Orthorhombic TiAgCoAl from first principles

TiAgCoAl was modelled from TiRhCoAl (Pmmm; itself made from TiCo3 by substitution) by replacing Rh by Ag.

We optimised the atoms and lattice with plane-wave PBEsol in VASP, keeping the symmetry. For comparison we relaxed it with the machine-learned potential PET-OMat-S.

Computing times, on virtual CPUs of a shared server
Method | k-points | One run
PBEsol (VASP) | 13×9×9 | 72 s on 1 CPU
LAK (VASP) | 13×9×9 | 5.5 min on 1 CPU
PET-OMat-S | n/a | under 1 s on 1 CPU
One run is the wall time to compute the 4-atom cell from scratch, at fixed geometry with those k-points, plus any analysis of its bands, orbitals and charges, which differs between methods.

A machine-learned potential finds that this structure, once disturbed, distorts and gains at least 36 meV per atom. The properties listed below are for a state with no moment on Co. The plasma energy is the unscreened one, from the bands' slopes on the Fermi surface, which was sampled on a fine grid of its own, and not on the k-mesh. It is not the plasmon's energy, which is shifted by transitions between bands. Among metals that have been measured, Drude fits to optical data mostly come within 10% of such values for simple and noble metals. They are up to about 40% lower for transition metals and their compounds, and lower still for strongly correlated ones. The mean over directions is a root mean square. The product ρλ of resistivity and mean free path follows from the Fermi surface alone, which was sampled on a fine grid of its own, and not on the k-mesh. It assumes one mean free path λ for all electrons, and gives neither ρ nor λ by itself. The smaller it is, the less resistivity a thin film's or wire's surfaces add. As a guide to real films it is rough: among metals that have been measured, fits to resistivity against thickness match it for some, and are larger for most, at times tenfold. The mean over directions is a harmonic one.

The crystal is orthorhombic, Pmmm (No. 47), with a = 3.072 Å, b = 4.131 Å, c = 4.455 Å. Its sites are Al 1g (0, 1/2, 1/2); Ti 1a (0, 0, 0); Co 1f (1/2, 1/2, 0); Ag 1d (1/2, 0, 1/2).

At 0 K, PET-OMat-S finds it unstable, with imaginary vibration in a supercell of 64 atoms (down to 41i cm⁻¹).

Property | Method and value
Formation energy (eV/atom) | PBEsol gives −0.147, PET-OMat-S gives −0.128
Volume per atom (Å³) | PBEsol gives 14.14, PET-OMat-S gives 14.76
Drude plasma energy (mean over directions), in eV | PBEsol gives 4.40
Resistivity times mean free path, ρλ (mean over directions), in 10⁻¹⁶ Ω m² | PBEsol gives 9.4

It has no band gap in PBEsol, and the states at the Fermi level are mainly Ti d and Co d.